Crystal record: AuAlC2O6 (R-3)

This crystal was modelled from CuAlC2O6 (R-3; itself made from ZnCO3 by substitution) by replacing Cu by Au.

Method
Structure relaxed by LDA in the program VASP. Also run on that structure: G0W0@PBEsol (VASP) and r2SCAN (VASP). Relaxed separately: the machine-learned potential MACE-MPA-0.

Computing times, on virtual CPUs of a shared server
Method | k-points | One run
LDA (VASP) | 7×7×7 | 3.1 min on 1 CPU
r2SCAN (VASP) | 7×7×7 | 12 min on 2 CPUs
G0W0@PBEsol (VASP) | 3×3×3 | 7.6 min on 12 CPUs
MACE-MPA-0 | n/a | under 1 s on 1 CPU
One run is the wall time to compute the 10-atom cell from scratch, at fixed geometry with those k-points, plus any analysis of its bands, orbitals and charges, which differs between methods.

A machine-learned potential finds that this structure, once disturbed, distorts and gains at least 48 meV per atom. The G0W0@PBEsol gap is rough, as its k-mesh is coarse. The formation energy's elemental references include diamond-cubic C.

Structure
The crystal is trigonal, R-3 (No. 148, hexagonal axes), with a = 4.632 Å, c = 16.071 Å. Its sites are C 6c (0, 0, 0.2320); O 18f (0.0491, 0.2986, 0.2334); Al 3b (0, 0, 1/2); Au 3a (0, 0, 0). Al has 6 O at 1.88 Å; Au has 6 O at 2.46 Å; C has 3 O at 1.28 Å.

Properties
Property | Method and value
Band gap (eV) | LDA gives 1.52, G0W0@PBEsol gives 3.56, r2SCAN gives 1.98
Formation energy (eV/atom) | LDA gives −1.719, MACE-MPA-0 gives −1.555
Volume per atom (Å³) | LDA gives 9.95, MACE-MPA-0 gives 11.36

In LDA the gap is nearly direct; the valence edge is mainly Au d and O p; the conduction edge is mainly Au s and C p.

Stability
At 0 K, MACE-MPA-0 finds it unstable against strain.